Crystal record: WGe2SiO8 (P3)

WGe2SiO8 was built from SnGe2SiO8 (P3; itself made from SiO2 by substitution) by replacing Sn by W.

How was it computed?
Structure relaxed by PBEsol in the program VASP. Relaxed separately: the machine-learned potential SevenNet-0.

Computing times, on virtual CPUs of a shared server
Method | k-points | One run
PBEsol (VASP) | 7×7×3 | 2.7 min on 4 CPUs
LAK (VASP) | 7×7×3 | 5.9 min on 6 CPUs
SevenNet-0 | n/a | under 1 s on 1 CPU
One run is the wall time to compute the 12-atom cell from scratch, at fixed geometry with those k-points, plus any analysis of its bands, orbitals and charges, which differs between methods.

A machine-learned potential finds that this structure, once disturbed, distorts and gains at least 80 meV per atom. Spin-orbit coupling is left out of the properties listed below, though the crystal holds W.

What does the calculation predict?
Method | Band gap (eV) | Formation energy (eV/atom) | Volume per atom (Å³)
PBEsol | 3.04 | −1.920 | 20.22
SevenNet-0 | n/a | n/a | 20.94

In PBEsol the gap is direct; the valence edge is mainly O p and Ge s; the conduction edge is mainly W d.

What is known of its stability?
At 0 K, SevenNet-0 finds it unstable, with imaginary vibration at the zone centre (down to 121i cm⁻¹).

Where are the atoms?
The crystal is trigonal (P3). Its primitive cell in extended XYZ format, in Å:
12
Lattice="5.2365 0 0 -2.6183 4.5349 0 0 0 10.2171" pbc="T T T"
O -1.022 1.857 0.177
O 0.827 1.609 4.824
O 0.812 4.447 4.824
O 1.521 2.722 0.177
O -1.639 3.014 4.824
O 2.618 1.512 8.017
O 0 3.023 2.3
O -0.5 4.492 0.177
Si 0 3.023 0.641
Ge 2.618 1.512 9.744
Ge 2.618 1.512 6.123
W 0 3.023 4.149